Relaxed structures: Sc2InN3

Biaxial strain was applied to Sc2InN3 in the (001) plane. Positive strain is tensile. The atoms and the rest of the lattice relaxed, so that the only stress is the imposed one.

Sc2InN3 (I4/mmm), relaxed in WC (ABINIT):
{"group": "I4/mmm", "cell": {"a": 3.202, "c": 13.687}, "sites": [["In", "2a", 0, 0, 0], ["N", "2b", 0, 0, 0.5], ["N", "4e", 0, 0, 0.1717], ["Sc", "4e", 0, 0, 0.3319]]}

Sc2InN3 (I4/mmm), -0.5% biaxial strain in the (001) plane, relaxed in PBE (VASP):
{"group": "I4/mmm", "cell": {"a": 3.22, "c": 13.889}, "sites": [["In", "2a", 0, 0, 0], ["N", "2b", 0, 0, 0.5], ["N", "4e", 0, 0, 0.1719], ["Sc", "4e", 0, 0, 0.3316]]}

Sc2InN3 (I4/mmm), -1% biaxial strain in the (001) plane, relaxed in PBE (VASP):
{"group": "I4/mmm", "cell": {"a": 3.203, "c": 13.945}, "sites": [["In", "2a", 0, 0, 0], ["N", "2b", 0, 0, 0.5], ["N", "4e", 0, 0, 0.1719], ["Sc", "4e", 0, 0, 0.3315]]}

Sc2InN3 (I4/mmm), -1.5% biaxial strain in the (001) plane, relaxed in PBE (VASP):
{"group": "I4/mmm", "cell": {"a": 3.187, "c": 14.002}, "sites": [["In", "2a", 0, 0, 0], ["N", "2b", 0, 0, 0.5], ["N", "4e", 0, 0, 0.172], ["Sc", "4e", 0, 0, 0.3314]]}

Sc2InN3 (I4/mmm), -1.5% biaxial strain in the (001) plane, relaxed in WC (ABINIT):
{"group": "I4/mmm", "cell": {"a": 3.154, "c": 13.84}, "sites": [["In", "2a", 0, 0, 0], ["N", "2b", 0, 0, 0.5], ["N", "4e", 0, 0, 0.1719], ["Sc", "4e", 0, 0, 0.3317]]}

Sc2InN3 (I4/mmm), -1.5% biaxial strain in the (001) plane, other dimensions held, relaxed in PBE (VASP):
{"group": "I4/mmm", "cell": {"a": 3.187, "c": 13.834}, "sites": [["In", "2a", 0, 0, 0], ["N", "2b", 0, 0, 0.5], ["N", "4e", 0, 0, 0.1718], ["Sc", "4e", 0, 0, 0.3317]]}
